Tetragonal BaSrAu2S2Br2 from first principles

This crystal was built from BaSrCu2S2F2 (P4mm) by replacing Cu by Au, then replacing F by Br.

How was it computed?
We optimised the atoms and lattice with plane-wave r2SCAN in VASP, keeping the symmetry. For comparison we relaxed it with PBEsol (GPAW) and the machine-learned potential PET-MAD-S 1.6.

Computing times, on virtual CPUs of a shared Intel Xeon server
Method | k-points | One run
r2SCAN (VASP) | 8×8×4 | not given
r2SCAN (GPAW) | 8×8×4 | 3.5 min on 8 CPUs
PBEsol (GPAW) | 8×8×4 | 3.2 min on 4 CPUs
SCAN (VASP) | 8×8×4 | not given
TM (VASP) | 8×8×4 | not given
HSE06 (VASP) | 4×4×2 | not given
PET-MAD-S 1.6 | n/a | under 1 s on 1 CPU
One run is the wall time to compute the 8-atom cell from scratch, at fixed geometry with those k-points, plus any analysis of its bands, orbitals and charges, which differs between methods.

An atom moved by 0.9 Å as the cell relaxed, so its bonds may not be those that it was built with. The cell's proportions changed by 30% as it relaxed. A machine-learned potential finds that this structure, once disturbed, distorts and gains at least 222 meV per atom. The formation energy's elemental references include the Br2 molecule and the S8 molecule. The density of states is a broadened average over interpolated bands, and can be 20% or more from the value at the Fermi level itself.

Where are the atoms?
The crystal is tetragonal (P4mm). Its primitive cell in POSCAR format:
BaSrAu2S2Br2
1.0
5.119 0 0
0 5.119 0
0 0 8.4483
Br S Au Sr Ba
2 2 2 1 1
Direct
0.5 0 0.1926
0 0.5 0.1926
0 0 0.5905
0.5 0.5 0.7518
0.5 0 0.6652
0 0.5 0.6652
0.5 0.5 0.3991
0 0 0.9562

What does the calculation predict?
Property | r2SCAN | PBEsol | PET-MAD-S 1.6
Formation energy (eV/atom) | −1.342 | −1.195 | −1.374
Volume per atom (Å³) | 27.67 | 26.84 | 27.52
Density of states at E_F (states/eV per atom) | 0.41 | 0.40 | n/a

It has no band gap in r2SCAN, and the states at the Fermi level are mainly Au d and S p.

What is known of its stability?
At 0 K, PET-MAD-S 1.6 finds it unstable against strain.